Crystal record: AuCoTe2 (P63/mmc)

AuCoTe2 was modelled from AuCoS2 (P63/mmc) by replacing S by Te.

How was it computed?
r2SCAN: meta-GGA DFT (our DFT code), gave the structure
HSE06: hybrid DFT (our DFT code), relaxed for itself
PBEsol: plane-wave DFT (our DFT code), relaxed for itself

Computing times, on virtual CPUs of a shared AMD EPYC server
Method | k-points | One run
r2SCAN (our DFT code) | 12×12×3 | 66 s on 1 CPU
r2SCAN (VASP) | 12×12×3 | not given
PBEsol (our DFT code) | 12×12×3 | 45 s on 1 CPU
r2SCAN+rVV10 (VASP) | 12×12×3 | not given
M11-L (VASP) | 12×12×3 | not given
HSE06 (our DFT code) | 11×11×3 | 39 s on 12 CPUs
PBEsol+DMFT (w2dynamics) | 10×10×2 | not given
One run is the wall time to compute the 8-atom cell from scratch, at fixed geometry with those k-points, plus any analysis of its bands, orbitals and charges, which differs between methods. DMFT's k-points and times are for primitive cells, which can have fewer atoms, and one run covers its bands and all the iterations of its loop.

A machine-learned potential finds that this structure, once disturbed, distorts and gains at least 11 meV per atom. The properties listed below are for a state with no moment on Co. HSE06 tends to make a metal's bands too wide and its moments too large, so a GGA is often nearer to measurement. The density of states is a broadened average over interpolated bands, and can be 20% or more from the value at the Fermi level itself.

Where are the atoms?
The crystal is hexagonal, P63/mmc (No. 194), with a = 3.811 Å, c = 15.563 Å. Its sites are Te 4f (1/3, 2/3, 0.0831); Co 2a (0, 0, 0); Au 2c (1/3, 2/3, 1/4).

What does the calculation predict?
Property | Method and value
Formation energy (eV/atom) | r2SCAN gives −0.069, HSE06 gives −0.155, PBEsol gives −0.046
Volume per atom (Å³) | r2SCAN gives 24.47, HSE06 gives 24.58, PBEsol gives 23.34
Bulk modulus (GPa) | PBEsol gives 75
Density of states at E_F (states/eV per atom) | r2SCAN gives 0.39, HSE06 gives 0.12, PBEsol gives 0.55
Shear modulus (GPa) | PBEsol gives 20
Debye temperature from elasticity (K) | PBEsol gives 176

It has no band gap in r2SCAN, and the states at the Fermi level are mainly Co d and Te p. It has none in HSE06 either. With 16×16×4 k-points in place of 12×12×3, r2SCAN gives a density of states at E_F of 0.35 states/eV per atom. BLYP+U in the program VASP disagrees on the volume per atom, giving 27.41 Å³. Local-orbital PBEsol in the program CP2K disagrees on the formation energy, giving 0.132 eV/atom. Dynamical mean-field theory (PBEsol+DMFT in w2dynamics; U = 8.1 eV and J = 0.88 eV on Co d; a static U of 2 eV on Te p) describes the paramagnet at 600 K. Such results depend on U and J, and some true Mott insulators stay metals. The paramagnet is a Fermi liquid. It has a mass enhancement of 1.2 and no large unscreened d moment.

What is known of its stability?
At 0 K, r2SCAN finds no imaginary vibration at the zone centre.